Computed properties of MnRuBr6 (C2/m)

This crystal was built from CuRuBr6 (C2/m) by replacing Cu by Mn.

How was it computed?
The geometry is from r2SCAN+rVV10 (VASP, 500 eV cutoff) under symmetry constraints. Single-point runs followed with vdW-DF2 (VASP). Values from rev-vdW-DF2 (VASP) follow a separate relaxation.

Computing times, on virtual CPUs of a shared Intel Xeon server
Method | k-points | One run
r2SCAN+rVV10 (VASP) | 7×7×6 | not given
rev-vdW-DF2 (VASP) | 7×7×6 | not given
vdW-DF2 (VASP) | 7×7×6 | not given
HSE06 (VASP) | 4×4×3 | not given
PBEsol+DMFT (w2dynamics) | 6×6×6 | 37 min on 8 CPUs
One run is the wall time to compute the 8-atom cell from scratch, at fixed geometry with those k-points, plus any analysis of its bands, orbitals and charges, which differs between methods. DMFT's k-points and times are for primitive cells, which can have fewer atoms, and one run covers its bands and all the iterations of its loop.

r2SCAN+rVV10 tends to overstate a metal's moments. r2SCAN+rVV10 often misses the gap of magnetic compounds like this one. The formation energy's elemental references include the Br2 molecule and antiferromagnetic fcc Mn. vdW-DF2 is the second nonlocal van der Waals functional, made for molecules. The density of states is a broadened average over interpolated bands, and can be 20% or more from the value at the Fermi level itself. Bulk MnRuBr6 was computed with parallel spins. At its relaxed geometry under rev-vdW-DF2, one antiparallel start ends within 15 meV per magnetic atom, so the true order is left open.

Where are the atoms?
data_MnRuBr6
_symmetry_space_group_name_H-M 'C2/m'
_symmetry_Int_Tables_number 12
_cell_length_a 6.433
_cell_length_b 11.221
_cell_length_c 6.409
_cell_angle_alpha 90
_cell_angle_beta 110
_cell_angle_gamma 90
loop_
_atom_site_label
_atom_site_fract_x
_atom_site_fract_y
_atom_site_fract_z
Mn1 0 0 0
Br1 0.2652 0 0.7305
Br2 0.258 0.157 0.254
Ru1 0 0.5 0.5

What does the calculation predict?
Property | r2SCAN+rVV10 | rev-vdW-DF2 | vdW-DF2
Formation energy (eV/atom) | −0.860 | −0.643 | n/a
Spin moment per atom (μB) | 0.85 | 0.70 | 0.76
Volume per atom (Å³) | 27.17 | 26.16 | n/a
Density of states at E_F (states/eV per atom) | 0.33 | 0.75 | 0.67

It has no band gap in r2SCAN+rVV10, and the states at the Fermi level are mainly Ru d and Br p. Dynamical mean-field theory (PBEsol+DMFT in w2dynamics; U = 6.8 eV and J = 0.76 eV on Mn d; U = 4.8 eV and J = 0.62 eV on Ru d; a static U of 3 eV on Br p) describes the paramagnet at 600 K. Such results depend on U and J, and a gap is typically 0.6 eV off. The paramagnet is an insulator, whose states are 70% Mn and Ru d just below the gap and 78% just above. It has a gap of about 0.4 eV and unscreened d moments of up to 4.8 μB.